Crystal record: Zr5Fe2B2C5 (Cmmm)

The starting structure is that of Sc5Re2C7 (Cmmm), with Re replaced by Fe, Sc replaced by Zr, and the C on one of its sites replaced by B.

Method
VASP relaxed the atoms and the lattice in PBE, with PBE PAW potentials (B, C, Fe_pv, Zr_sv), a 520 eV cutoff, Gaussian smearing of 0.1 eV and 4×4×8 k-points along the computed cell's own vectors. The spins are collinear and spin–orbit coupling is left out, so no moment has an orbital part. An atom's moment is the part within a sphere round it, so the atoms' moments needn't add up to the cell's.

Computing times, on virtual CPUs of a shared Intel Xeon server
Method | k-points | Work | Runs | Total CPU time
PBE (VASP) | 4×4×8 | 1 cell of 14 atoms, relaxed | 7 | 5.9 h
A total includes any relaxation, mostly from another method's geometry, and further runs for band edges, spin states, other properties or references, whose cells and meshes can differ.

The PBE formation energy is against the pure elements, each relaxed by the same method, and has no fitted corrections. In a test on known compounds, such values lay typically 0.05 eV per atom from measured enthalpies, and over 0.18 in one case of ten. It doesn't show whether the crystal is stable against other compounds.

Results
Net spin moment of the 14-atom cell: PBE gives 0.00 μB
Formation energy: PBE gives −0.426 eV/atom
Volume: PBE gives 12.04 Å³ per atom

In PBE the state given has no atom with a moment of 0.1 μB or more, and no gap or one of under 0.1 eV. Its spins started with sizes of 3 μB on Fe. The crystal was first relaxed from a start with parallel spins, and two other patterns of signs were then tried at that geometry. Both ended with much the same moments as the first. An order that wasn't tried may lie lower. The relaxation kept the symmetry of the atoms and their starting spins. Any distortions of under 0.02 Å were then averaged out.

Structure
The crystal is orthorhombic (Cmmm). Its 14-atom cell in POSCAR format:
Zr5Fe2B2C5
1.0
3.814 -6.6249 0
3.814 6.6249 0
0 0 3.3351
B C Fe Zr
2 5 2 5
Direct
0.6351 0.3649 0.5
0.3649 0.6351 0.5
0 0 0
0 0.5 0
0.5 0 0
0.1828 0.1828 0
0.8172 0.8172 0
0.7176 0.2824 0
0.2824 0.7176 0
0.0729 0.3355 0.5
0.3355 0.0729 0.5
0.5 0.5 0
0.9271 0.6645 0.5
0.6645 0.9271 0.5

Spin moments in μB, in the same order of atoms:
PBE: 0.00 0.00 0.00 0.00 0.00 0.00 0.00 0.00 0.00 0.00 0.00 0.00 0.00 0.00